Relaxed structures: W2SSe3

Hydrostatic pressure was applied to W2SSe3. The atoms and the lattice relaxed at each pressure.

W2SSe3 (P-3m1), at 0.5 GPa, relaxed in PBE+D3(BJ) (GPAW):
{"group": "P-3m1", "cell": {"a": 3.24, "c": 25.074}, "sites": [["S", "2d", "1/3", "2/3", 0.3111], ["Se", "2d", "1/3", "2/3", 0.4403], ["Se", "2d", "1/3", "2/3", 0.8052], ["Se", "2d", "1/3", "2/3", 0.9407], ["W", "2d", "1/3", "2/3", 0.1271], ["W", "2d", "1/3", "2/3", 0.6278]]}

W2SSe3 (P-3m1), at 1 GPa, relaxed in PBE+D3(BJ) (GPAW):
{"group": "P-3m1", "cell": {"a": 3.235, "c": 24.937}, "sites": [["S", "2d", "1/3", "2/3", 0.3107], ["Se", "2d", "1/3", "2/3", 0.4407], ["Se", "2d", "1/3", "2/3", 0.8048], ["Se", "2d", "1/3", "2/3", 0.941], ["W", "2d", "1/3", "2/3", 0.1271], ["W", "2d", "1/3", "2/3", 0.6278]]}

W2SSe3 (P-3m1), at 1.5 GPa, relaxed in PBE+D3(BJ) (GPAW):
{"group": "P-3m1", "cell": {"a": 3.23, "c": 24.815}, "sites": [["S", "2d", "1/3", "2/3", 0.3104], ["Se", "2d", "1/3", "2/3", 0.4411], ["Se", "2d", "1/3", "2/3", 0.8044], ["Se", "2d", "1/3", "2/3", 0.9414], ["W", "2d", "1/3", "2/3", 0.1271], ["W", "2d", "1/3", "2/3", 0.6278]]}
